Computed properties of PbWO4 (Cmcm)

This crystal was built from BaWO4 (C2/c) by replacing Ba by Ca, then replacing Ca by Pb, then relaxing it anew from a structure of space group Cmcm.

How was it computed?
The geometry is from r2SCAN (our DFT code, 500 eV cutoff) under symmetry constraints. Single-point runs followed with the hybrid HSE06 (our DFT code). Values from PBEsol (our DFT code) follow a separate relaxation.

Computing times, on virtual CPUs of a shared Intel Xeon server
Method | k-points | One run
r2SCAN (our DFT code) | 7×5×7 | 1.8 min on 1 CPU
PBEsol (our DFT code) | 7×5×7 | 92 s on 1 CPU
r2SCAN+rVV10 (VASP) | 7×5×7 | not given
MS-B86bl (VASP) | 7×5×7 | not given
DSH (our DFT code) | 4×3×4 | 2.1 min on 1 CPU
HSE06 (our DFT code) | 4×3×4 | 1.9 min on 1 CPU
One run is the wall time to compute the 12-atom cell from scratch, at fixed geometry with those k-points, plus any analysis of its bands, orbitals and charges, which differs between methods. One run of DSH (our DFT code) leaves out the run for its permittivity. Semilocal runs correct the energies, forces and stresses of HSE06 (our DFT code) for a coarse k-mesh, and a single run's time leaves them out.

Spin-orbit coupling is left out of the properties listed below, though the crystal holds Pb and W. The HSE06 k-mesh is coarse, which can put its gap about 0.05 eV off.

What does the calculation predict?
Property | Method and value
Band gap (eV) | r2SCAN gives 1.58, HSE06 gives 2.24, PBEsol gives 1.20
Formation energy (eV/atom) | r2SCAN gives −2.020, PBEsol gives −1.906
Volume per atom (Å³) | r2SCAN gives 13.91, PBEsol gives 13.92
Harmonic-mean hole mass (m_e) | r2SCAN gives 0.89, HSE06 gives 0.87, PBEsol gives 0.88

In r2SCAN the gap is indirect; the valence edge is mainly O p; the conduction edge is mainly W d.

What has been measured?
A sample of this composition has been made, with a cell that fits I41/a (quoted by Errandonea et al., 2006).

What is known of its stability?
At 0 K, r2SCAN finds it unstable, with imaginary vibration at the zone centre (down to 265i cm⁻¹). In r2SCAN another structure, of space group I41/a, lies 68 meV/atom lower.

Where are the atoms?
data_PbWO4
_symmetry_space_group_name_H-M 'Cmcm'
_symmetry_Int_Tables_number 63
_cell_length_a 3.878
_cell_length_b 14.808
_cell_length_c 5.813
_cell_angle_alpha 90
_cell_angle_beta 90
_cell_angle_gamma 90
loop_
_atom_site_label
_atom_site_fract_x
_atom_site_fract_y
_atom_site_fract_z
O1 0 0 0
O2 0 0.4182 0.25
O3 0 0.1797 0.5303
Pb1 0 0.678 0.25
W1 0 0.0871 0.75